Relaxed structures: Bi2Te3

In Bi2Te3, every Te atom was replaced by S or Se. Each began in the structure of Bi2Te3, and the atoms and the lattice relaxed within its symmetry.

Bi2Te3 (R-3m), unstable to distortion according to a learned potential, relaxed in r2SCAN (VASP):
{"group": "R-3m", "cell": {"a": 4.437, "c": 29.581}, "sites": [["Bi", "6c", 0, 0, 0.2952], ["Te", "3b", 0, 0, 0.5], ["Te", "6c", 0, 0, 0.0979]]}

Bi2Te3 (R-3m), unstable to distortion according to a learned potential, relaxed in PBEsol (VASP):
{"group": "R-3m", "cell": {"a": 4.385, "c": 29.064}, "sites": [["Bi", "6c", 0, 0, 0.2035], ["Te", "3a", 0, 0, 0], ["Te", "6c", 0, 0, 0.4007]]}

Bi2S3 (R-3m), unstable to distortion according to a learned potential, relaxed in r2SCAN (VASP):
{"group": "R-3m", "cell": {"a": 3.95, "c": 27.228}, "sites": [["Bi", "6c", 0, 0, 0.2809], ["S", "3b", 0, 0, 0.5], ["S", "6c", 0, 0, 0.1087]]}

Bi2S3 (R-3m), unstable to distortion according to a learned potential, relaxed in PBEsol (VASP):
{"group": "R-3m", "cell": {"a": 3.88, "c": 26.765}, "sites": [["Bi", "6c", 0, 0, 0.2824], ["S", "3b", 0, 0, 0.5], ["S", "6c", 0, 0, 0.1107]]}

Bi2Se3 (R-3m), unstable to distortion according to a learned potential, relaxed in r2SCAN (VASP):
{"group": "R-3m", "cell": {"a": 4.143, "c": 27.876}, "sites": [["Bi", "6c", 0, 0, 0.2872], ["Se", "3b", 0, 0, 0.5], ["Se", "6c", 0, 0, 0.1044]]}

Bi2Se3 (R-3m), unstable to distortion according to a learned potential, relaxed in PBEsol (VASP):
{"group": "R-3m", "cell": {"a": 4.088, "c": 27.441}, "sites": [["Bi", "6c", 0, 0, 0.2884], ["Se", "3b", 0, 0, 0.5], ["Se", "6c", 0, 0, 0.106]]}
